Relaxed structures: BaPtP2

One point defect at a time was put into BaPtP2: P vacancy; Pt-on-P antisite; Ba vacancy. The perfect cell has 32 atoms. Its lattice was held, and the atoms relaxed.

A neutral P vacancy in BaPtP2 (P2/m), 32-atom cell, relaxed in r2SCAN:
31
Lattice="0.7557 7.835 -5.2271 0.7557 -7.835 -5.2271 -8.411 0 -5.133" pbc="T T T"
Ba -6.892 0.038 -15.497
Pt -4.917 -0.065 -12.988
P -6.278 -1.963 -12.441
Ba -7.608 0.045 -10.414
Ba -3.021 0.031 -10.429
Ba -7.608 3.873 -10.414
Ba -7.648 -3.956 -10.27
P -4.484 -1.922 -8.373
P -4.48 1.959 -8.358
P -4.484 5.84 -8.373
P 0.128 -1.972 -8.346
P -4.576 -5.876 -8.228
P 0.185 1.959 -8.042
Pt -5.673 -3.852 -7.761
Pt -1.163 -3.924 -7.841
Pt -5.736 0.008 -7.78
Pt -1.195 -0.018 -7.823
Pt -5.736 3.91 -7.78
Pt -1.195 3.935 -7.823
P -2.471 -5.876 -7.366
P -2.497 -1.981 -7.35
P -2.446 1.959 -7.333
P -2.497 5.899 -7.35
P -7.034 -1.955 -7.214
P -7.028 1.959 -7.207
Ba -3.776 -3.949 -5.202
Ba -3.831 0.017 -5.188
Ba -3.831 3.9 -5.188
P -0.628 -1.946 -3.119
P -0.614 1.959 -3.104
Pt -1.919 0.006 -2.614

A neutral P vacancy in BaPtP2 (P2/m), 32-atom cell, relaxed in PBEsol:
31
Lattice="0.733 7.8272 -5.1291 0.733 -7.8272 -5.1291 -8.3125 0 -5.0592" pbc="T T T"
Ba -6.838 0.038 -15.234
Pt -4.895 -0.059 -12.762
P -6.216 -1.96 -12.208
Ba -7.534 0.05 -10.234
Ba -3.014 0.031 -10.245
Ba -7.534 3.864 -10.234
Ba -7.571 -3.952 -10.105
P -4.46 -1.923 -8.254
P -4.46 5.837 -8.254
P 0.102 -1.97 -8.205
P -4.446 1.957 -8.23
P -4.55 -5.87 -8.112
P 0.179 1.957 -7.887
Pt -1.164 -3.919 -7.698
Pt -1.192 -0.019 -7.683
Pt -1.192 3.933 -7.683
Pt -5.628 -3.855 -7.633
Pt -5.679 0.007 -7.648
Pt -5.679 3.907 -7.648
P -2.456 -5.87 -7.23
P -2.476 -1.978 -7.212
P -2.418 1.957 -7.191
P -2.476 5.892 -7.212
P -6.949 -1.953 -7.078
P -6.939 1.957 -7.067
Ba -3.747 -3.944 -5.116
Ba -3.791 0.02 -5.103
Ba -3.791 3.894 -5.103
P -0.631 -1.944 -3.076
P -0.618 1.957 -3.055
Pt -1.897 0.005 -2.569

A neutral Pt-on-P antisite in BaPtP2 (P2/m), 32-atom cell, relaxed in r2SCAN:
32
Lattice="0.7557 7.835 -5.2271 0.7557 -7.835 -5.2271 -8.411 0 -5.133" pbc="T T T"
Pt -4.886 -0.193 -13.027
Pt -6.311 1.959 -12.674
P -6.253 -2.012 -12.464
Ba -3.1 -3.914 -10.378
Ba -7.615 -0.004 -10.369
Ba 1.497 0.012 -10.418
Ba -3.033 0.058 -10.432
Ba -7.615 3.922 -10.369
P 0.124 -1.956 -8.325
P -4.397 -1.849 -8.341
P -4.439 1.959 -8.305
P 0.003 1.959 -8.301
P -4.397 5.766 -8.341
P -4.585 -5.876 -8.202
Pt -1.161 -3.921 -7.836
Pt -5.642 -3.725 -7.8
Pt -5.729 0.046 -7.764
Pt -1.201 -0.012 -7.772
Pt -5.729 3.871 -7.764
Pt -1.201 3.929 -7.772
P -2.454 -5.876 -7.353
P -2.458 -1.974 -7.267
P -2.458 5.891 -7.267
P -7.008 -1.906 -7.237
P -7.052 1.959 -7.211
P -2.462 1.959 -7.235
Ba -3.789 -3.975 -5.205
Ba 0.741 -3.929 -5.191
Ba -3.856 -0.004 -5.151
P -0.632 -1.961 -3.097
P -0.622 1.959 -3.147
Pt -1.917 0.004 -2.609

A neutral Pt-on-P antisite in BaPtP2 (P2/m), 32-atom cell, relaxed in PBEsol:
32
Lattice="0.733 7.8272 -5.1291 0.733 -7.8272 -5.1291 -8.3125 0 -5.0592" pbc="T T T"
Pt -4.845 -0.145 -12.784
Pt -6.355 1.957 -12.511
P -6.197 -1.99 -12.251
Ba -3.072 -3.91 -10.186
Ba -7.541 0.002 -10.194
Ba 1.461 0.004 -10.239
Ba -3.022 0.059 -10.228
Ba -7.541 3.912 -10.194
Ba -3.022 3.855 -10.228
P -0.11 1.957 -8.289
P 0.093 -1.955 -8.21
P -4.357 -1.87 -8.174
P -4.357 5.784 -8.174
P -4.523 -5.87 -8.074
P -4.403 1.957 -8.144
Pt -1.153 -3.919 -7.69
Pt -5.578 -3.769 -7.654
Pt -5.668 0.031 -7.627
Pt -1.208 -0.023 -7.639
Pt -5.668 3.882 -7.627
Pt -1.208 3.937 -7.639
P -2.419 -5.87 -7.19
P -2.417 -1.983 -7.085
P -6.93 -1.923 -7.122
P -6.966 1.957 -7.096
P -2.424 1.957 -7.07
P -2.417 5.896 -7.085
Ba 0.728 -3.918 -5.11
Ba -3.805 -0.004 -5.056
P -0.639 -1.959 -3.081
P -0.63 1.957 -3.125
Pt -1.886 0.005 -2.561

A neutral Ba vacancy in BaPtP2 (P2/m), 32-atom cell, relaxed in r2SCAN:
{"group": "C2/m", "cell": {"a": 10.563, "b": 15.67, "c": 9.854, "beta": 113.17}, "sites": [["Ba", "2b", 0, 0.5, 0], ["Ba", "4f", 0.25, 0.25, 0.5], ["Ba", "4g", 0, 0.2306, 0], ["Ba", "4i", 0.2435, 0, 0.485], ["P", "8j", 0.0056, 0.3748, 0.6175], ["P", "8j", 0.0148, 0.1248, 0.6204], ["P", "8j", 0.2316, 0.3784, 0.8846], ["P", "8j", 0.2472, 0.1269, 0.8802], ["Pt", "4i", 0.116, 0.5, 0.7488], ["Pt", "4i", 0.1336, 0, 0.7498], ["Pt", "8j", 0.1248, 0.2515, 0.7508]]}

A neutral Ba vacancy in BaPtP2 (P2/m), 32-atom cell, relaxed in PBEsol:
{"group": "C2/m", "cell": {"a": 10.362, "b": 15.654, "c": 9.731, "beta": 113.19}, "sites": [["Ba", "2b", 0, 0.5, 0], ["Ba", "4f", 0.25, 0.25, 0.5], ["Ba", "4g", 0, 0.2326, 0], ["Ba", "4i", 0.2442, 0, 0.4871], ["P", "8j", 0.0047, 0.3747, 0.6186], ["P", "8j", 0.0137, 0.1248, 0.6214], ["P", "8j", 0.2326, 0.3783, 0.8837], ["P", "8j", 0.2481, 0.1267, 0.8787], ["Pt", "4i", 0.1161, 0.5, 0.7484], ["Pt", "4i", 0.1334, 0, 0.75], ["Pt", "8j", 0.1248, 0.2514, 0.7508]]}
